Computed properties of Ag2TiSe3 (Imm2)

Ag2TiSe3 was built from Ag2SnSe3 (Imm2) by replacing Sn by Ti.

r2SCAN: meta-GGA DFT (our DFT code), gave the structure
HSE06: hybrid DFT (VASP), at the r2SCAN geometry
PBEsol: plane-wave DFT (our DFT code), relaxed for itself
MACE-MPA-0: machine-learned potential, relaxed for itself

Computing times, on virtual CPUs of a shared AMD EPYC server
Method | k-points | One run
r2SCAN (our DFT code) | 8×8×8 | 2.4 min on 1 CPU
r2SCAN (VASP) | 8×8×8 | not given
PBEsol (our DFT code) | 8×8×8 | 90 s on 1 CPU
TPSS (VASP) | 8×8×8 | not given
MS-B86bl (VASP) | 8×8×8 | not given
HSE06 (VASP) | 8×8×8 | not given
MACE-MPA-0 | n/a | under 1 s on 1 CPU
PBEsol+DMFT (w2dynamics) | 8×8×8 | not given
One run is the wall time to compute the 6-atom cell from scratch, at fixed geometry with those k-points, plus any analysis of its bands, orbitals and charges, which differs between methods. HSE06 (VASP) takes its exact exchange from every second k-point along each axis. DMFT's k-points and times are for primitive cells, which can have fewer atoms, and one run covers its bands and all the iterations of its loop.

The crystal is orthorhombic, Imm2 (No. 44), with a = 4.182 Å, b = 12.267 Å, c = 6.072 Å. Its sites are Se 2b (0, 1/2, 0.295), 4d (0, 0.1552, 0.243); Ag 4d (0, 0.3350, 0.006); Ti 2a (0, 0, 0.017). Ti has 4 Se at 2.35 to 2.49 Å; Ag has 4 Se at 2.63 to 2.68 Å.

Property | Method and value
Band gap (eV) | r2SCAN gives 1.01, HSE06 gives 1.64, PBEsol gives 0.73
Formation energy (eV/atom) | r2SCAN gives −0.640, PBEsol gives −0.467, MACE-MPA-0 gives −0.538
Volume per atom (Å³) | r2SCAN gives 25.96, PBEsol gives 24.94, MACE-MPA-0 gives 27.29
Bulk modulus (GPa) | PBEsol gives 59, MACE-MPA-0 gives 38
Harmonic-mean electron mass (m_e) | r2SCAN gives 1.239
Harmonic-mean hole mass (m_e) | PBEsol gives 0.62
Shear modulus (GPa) | PBEsol gives 8, MACE-MPA-0 gives 10
Debye temperature from elasticity (K) | PBEsol gives 142, MACE-MPA-0 gives 155
Highest TO phonon at Γ (cm⁻¹) | r2SCAN gives 340, PBEsol gives 334, MACE-MPA-0 gives 294

In r2SCAN the gap is indirect; the valence edge is mainly Se p and Ag d; the conduction edge is mainly Ti d. Dynamical mean-field theory (PBEsol+DMFT in w2dynamics; U = 3.7 eV and J = 0.57 eV on Ti d; a static U of 3 eV on Se p) describes the paramagnet at 600 K. Such results depend on U and J, and a gap is typically 0.6 eV off. The paramagnet is an insulator, whose states are 11% Ti d just below the gap and 79% just above. It has a gap of about 0.8 eV and no large unscreened d moment.

At 0 K, r2SCAN finds no imaginary vibration at the zone centre.